Crystal record: BaSrZr2O6 (Pmma)

This crystal was derived from BaTiO3 (R3m) by replacing Ti by Zr, then making a 2 + 2 superlattice of Ba and Sr (110) planes.

Method
The geometry is from PBE (Quantum ESPRESSO, 40 Ry cutoff) under symmetry constraints. Single-point runs followed with the hybrid HSE06 (VASP). Values from the machine-learned potential MACE-MPA-0 follow a separate relaxation.

Computing times, on virtual CPUs of a shared server
Method | k-points | One run
PBE (Quantum ESPRESSO) | 5×3×2 | 3.6 min on 4 CPUs
LAK (VASP) | 5×3×2 | not given
HSE06 (VASP) | 3×2×1 | not given
MACE-MPA-0 | n/a | 1.1 s on 1 CPU
One run is the wall time to compute the 20-atom cell from scratch, at fixed geometry with those k-points, plus any analysis of its bands, orbitals and charges, which differs between methods.

A machine-learned potential finds that this structure, once disturbed, distorts and gains at least 14 meV per atom.

Structure
The crystal is orthorhombic (Pmma). Its primitive cell in POSCAR format:
BaSrZr2O6
1.0
4.2021 0 0
0 5.9483 0
0 0 11.8725
O Zr Sr Ba
12 4 2 2
Direct
0.5058 0.25 0.1279
0.5058 0.25 0.6279
0.5058 0.7478 0.3751
0.5058 0.7522 0.8807
0.5058 0.75 0.1279
0.5058 0.75 0.6279
0.5058 0.2522 0.3751
0.5058 0.2478 0.8807
0.0058 0.5 0.0093
0.0058 0.5 0.4979
0.0058 0 0.2465
0.0058 0 0.7579
0.5058 0.5 0.005
0.5058 0.5 0.5005
0.5058 0 0.2508
0.5058 0 0.7552
0.0058 0 0.0054
0.0058 0.5 0.2504
0.0058 0 0.502
0.0058 0.5 0.7538

Properties
Band gap (eV): PBE gives 3.23, HSE06 gives 4.70
Formation energy (eV/atom): PBE gives −3.272, MACE-MPA-0 gives −3.366
Volume per atom (Å³): PBE gives 14.84, MACE-MPA-0 gives 15.10
Harmonic-mean electron mass (m_e): PBE gives 0.516

In PBE the gap is indirect; the valence edge is mainly O p; the conduction edge is mainly Zr d.

Experiment
A sample of this composition has been made, with a cell that fits Imma (Rout, 2006).

Stability
At 0 K, MACE-MPA-0 finds it unstable, with imaginary vibration at the zone centre (down to 125i cm⁻¹).